Relaxed structures: WMoO6

Biaxial strain was applied to WMoO6 in the (001) plane. Positive strain is tensile. Indices refer to the conventional cell of the ordered crystal (Pmc21). The atoms and the rest of the lattice relaxed, so that the only stress is the imposed one.

WMoO6 (Pmc21), +0.5% biaxial strain in the (001) plane, relaxed in rev-vdW-DF2 (VASP):
{"group": "Pmc2_1", "cell": {"a": 3.758, "b": 3.861, "c": 14.063}, "sites": [["Mo", "2b", 0.5, 0.3095, 0.396], ["O", "2a", 0, 0.2239, 0.7242], ["O", "2a", 0, 0.2467, 0.4337], ["O", "2a", 0, 0.2696, 0.0857], ["O", "2b", 0.5, 0.236, 0.9138], ["O", "2b", 0.5, 0.2471, 0.5671], ["O", "2b", 0.5, 0.2763, 0.277], ["W", "2a", 0, 0.201, 0.6025]]}

WMoO6 (Pmc21), +1% biaxial strain in the (001) plane, relaxed in rev-vdW-DF2 (VASP):
{"group": "Pmc2_1", "cell": {"a": 3.777, "b": 3.88, "c": 13.962}, "sites": [["Mo", "2b", 0.5, 0.3127, 0.3963], ["O", "2a", 0, 0.2236, 0.7247], ["O", "2a", 0, 0.2487, 0.4337], ["O", "2a", 0, 0.2698, 0.0859], ["O", "2b", 0.5, 0.2356, 0.9135], ["O", "2b", 0.5, 0.246, 0.5673], ["O", "2b", 0.5, 0.2767, 0.2765], ["W", "2a", 0, 0.1976, 0.6022]]}

WMoO6 (Pmc21), +1.5% biaxial strain in the (001) plane, relaxed in rev-vdW-DF2 (VASP):
{"group": "Pmc2_1", "cell": {"a": 3.796, "b": 3.9, "c": 13.866}, "sites": [["Mo", "2b", 0.5, 0.3158, 0.3966], ["O", "2a", 0, 0.2234, 0.7252], ["O", "2a", 0, 0.2508, 0.4336], ["O", "2a", 0, 0.27, 0.0861], ["O", "2b", 0.5, 0.2352, 0.9132], ["O", "2b", 0.5, 0.2447, 0.5674], ["O", "2b", 0.5, 0.277, 0.276], ["W", "2a", 0, 0.1942, 0.6019]]}

WMoO6 (Pmc21), +1.5% biaxial strain in the (001) plane, other dimensions held, relaxed in rev-vdW-DF2 (VASP):
{"group": "Pmc2_1", "cell": {"a": 3.796, "b": 3.9, "c": 14.175}, "sites": [["Mo", "2b", 0.5, 0.3149, 0.3983], ["O", "2a", 0, 0.2238, 0.7208], ["O", "2a", 0, 0.2505, 0.4348], ["O", "2a", 0, 0.2693, 0.0846], ["O", "2b", 0.5, 0.2358, 0.9146], ["O", "2b", 0.5, 0.2451, 0.5662], ["O", "2b", 0.5, 0.2766, 0.2804], ["W", "2a", 0, 0.1954, 0.6002]]}
